Relaxed structures: Ti2V2CN

Biaxial strain was applied to Ti2V2CN in the (001) plane. Positive strain is tensile. Indices refer to the conventional cell of the ordered crystal (C2/m). The atoms and the rest of the lattice relaxed, so that the only stress is the imposed one.

Ti2V2CN (C2/m), -0.5% biaxial strain in the (001) plane, relaxed in r2SCAN (VASP):
{"group": "C2/m", "cell": {"a": 9.047, "b": 6.81, "c": 5.99, "beta": 130.87}, "sites": [["C", "2a", 0, 0, 0], ["C", "2c", 0, 0, 0.5], ["N", "4i", 0.0102, 0.5, 0.7523], ["Ti", "4g", 0, 0.2991, 0], ["Ti", "4i", 0.2094, 0, 0.457], ["V", "4h", 0, 0.2972, 0.5], ["V", "4i", 0.1994, 0, 0.95]]}

Ti2V2CN (C2/m), -0.5% biaxial strain in the (001) plane, relaxed in PBEsol (Quantum ESPRESSO):
{"group": "C2/m", "cell": {"a": 8.983, "b": 6.758, "c": 5.943, "beta": 130.88}, "sites": [["C", "2a", 0, 0, 0], ["C", "2c", 0, 0, 0.5], ["N", "4i", 0.0105, 0.5, 0.7526], ["Ti", "4g", 0, 0.2994, 0], ["Ti", "4i", 0.2098, 0, 0.4572], ["V", "4h", 0, 0.2977, 0.5], ["V", "4i", 0.1993, 0, 0.9501]]}

Ti2V2CN (C2/m), +0.5% biaxial strain in the (001) plane, relaxed in r2SCAN (VASP):
{"group": "C2/m", "cell": {"a": 9.088, "b": 6.879, "c": 5.991, "beta": 130.92}, "sites": [["C", "2a", 0, 0, 0], ["C", "2c", 0, 0, 0.5], ["N", "4i", 0.0102, 0.5, 0.2679], ["Ti", "4g", 0, 0.2989, 0], ["Ti", "4i", 0.2091, 0, 0.9603], ["V", "4h", 0, 0.2976, 0.5], ["V", "4i", 0.1989, 0, 0.4472]]}

Ti2V2CN (C2/m), +0.5% biaxial strain in the (001) plane, relaxed in PBEsol (Quantum ESPRESSO):
{"group": "C2/m", "cell": {"a": 9.017, "b": 6.826, "c": 5.944, "beta": 130.88}, "sites": [["C", "2a", 0, 0, 0], ["C", "2c", 0, 0, 0.5], ["N", "4i", 0.0105, 0.5, 0.2681], ["Ti", "4g", 0, 0.2991, 0], ["Ti", "4i", 0.2095, 0, 0.9608], ["V", "4h", 0, 0.298, 0.5], ["V", "4i", 0.199, 0, 0.4468]]}

Ti2V2CN (C2/m), +1% biaxial strain in the (001) plane, relaxed in r2SCAN (VASP):
{"group": "C2/m", "cell": {"a": 9.064, "b": 6.913, "c": 5.992, "beta": 130.62}, "sites": [["C", "2a", 0, 0, 0], ["C", "2c", 0, 0, 0.5], ["N", "4i", 0.0103, 0.5, 0.2678], ["Ti", "4g", 0, 0.2988, 0], ["Ti", "4i", 0.2089, 0, 0.9596], ["V", "4h", 0, 0.2979, 0.5], ["V", "4i", 0.1987, 0, 0.4464]]}

Ti2V2CN (C2/m), +1% biaxial strain in the (001) plane, relaxed in PBEsol (Quantum ESPRESSO):
{"group": "C2/m", "cell": {"a": 8.992, "b": 6.86, "c": 5.945, "beta": 130.58}, "sites": [["C", "2a", 0, 0, 0], ["C", "2c", 0, 0, 0.5], ["N", "4i", 0.0105, 0.5, 0.268], ["Ti", "4g", 0, 0.299, 0], ["Ti", "4i", 0.2094, 0, 0.96], ["V", "4h", 0, 0.2982, 0.5], ["V", "4i", 0.1988, 0, 0.446]]}

Ti2V2CN (C2/m), +1% biaxial strain in the (001) plane, other dimensions held, relaxed in r2SCAN (VASP):
{"group": "C2/m", "cell": {"a": 9.115, "b": 6.913, "c": 6.016, "beta": 130.87}, "sites": [["C", "2a", 0, 0, 0], ["C", "2c", 0, 0, 0.5], ["N", "4i", 0.0103, 0.5, 0.2679], ["Ti", "4g", 0, 0.299, 0], ["Ti", "4i", 0.2088, 0, 0.9599], ["V", "4h", 0, 0.298, 0.5], ["V", "4i", 0.1986, 0, 0.4468]]}

Ti2V2CN (C2/m), +1% biaxial strain in the (001) plane, other dimensions held, relaxed in PBEsol (Quantum ESPRESSO):
{"group": "C2/m", "cell": {"a": 9.043, "b": 6.86, "c": 5.969, "beta": 130.82}, "sites": [["C", "2a", 0, 0, 0], ["C", "2c", 0, 0, 0.5], ["N", "4i", 0.0105, 0.5, 0.268], ["Ti", "4g", 0, 0.2993, 0], ["Ti", "4i", 0.2093, 0, 0.9604], ["V", "4h", 0, 0.2984, 0.5], ["V", "4i", 0.1987, 0, 0.4464]]}
